Crystal record: Hg8SeTe7 (Fmm2)

Hg8SeTe7 was modelled from Cd8SeTe7 (Fmm2; itself made from CdTe by substitution) by replacing Cd by Hg.

Method
The geometry is from r2SCAN (VASP, 450 eV cutoff) under symmetry constraints. Single-point runs followed with the hybrid CAM-B3LYP (VASP). Values from PBEsol (Quantum ESPRESSO) and the machine-learned potential MACE-MPA-0 follow a separate relaxation.

Computing times, on virtual CPUs of a shared Intel Xeon server
Method | k-points | One run
r2SCAN (VASP) | 4×4×4 | not given
r2SCAN (GPAW) | 4×4×4 | 49 min on 8 CPUs
PBEsol (Quantum ESPRESSO) | 4×4×4 | not given
CAM-B3LYP (VASP) | 2×2×2 | not given
MACE-MPA-0 | n/a | under 1 s on 1 CPU
One run is the wall time to compute the 16-atom cell from scratch, at fixed geometry with those k-points, plus any analysis of its bands, orbitals and charges, which differs between methods.

Spin-orbit coupling is left out of the properties listed below, though the crystal holds Hg and Te. CAM-B3LYP is a long-range-corrected hybrid that was made for molecules, and leaves out a solid's screening. CAM-B3LYP typically makes a semiconductor's gap 2.5 eV too wide. A review of the runs doubts the band gap from CAM-B3LYP (VASP), as the run may have ended in a false, metastable or unconverged electronic or spin state.

Properties
Method | Band gap (eV) | Formation energy (eV/atom) | Volume per atom (Å³) | Bulk modulus (GPa)
r2SCAN | 0.00 | −0.198 | 34.79 | n/a
PBEsol | 0.00 | −0.129 | 33.98 | n/a
MACE-MPA-0 | n/a | −0.192 | 36.30 | 37
CAM-B3LYP | 0.70 | n/a | n/a | n/a

It has no band gap in r2SCAN.

Stability
At 0 K, MACE-MPA-0 finds no imaginary vibration in a supercell of 32 atoms.

Structure
Orthorhombic, Fmm2 (No. 42), with a = 9.234 Å, b = 18.466 Å, c = 13.057 Å
Se 4a (0, 0, 0.8757)
Hg 8d (0.260, 0, 0.2564), 8c (0, 0.3813, 0.4983), 8b (1/4, 1/4, 0.2473), 8c (0, 0.1272, 0.4981)
Te 16e (0.251, 0.1231, 0.1250), 8c (0, 0.2536, 0.3745), 4a (0, 0, 0.3751)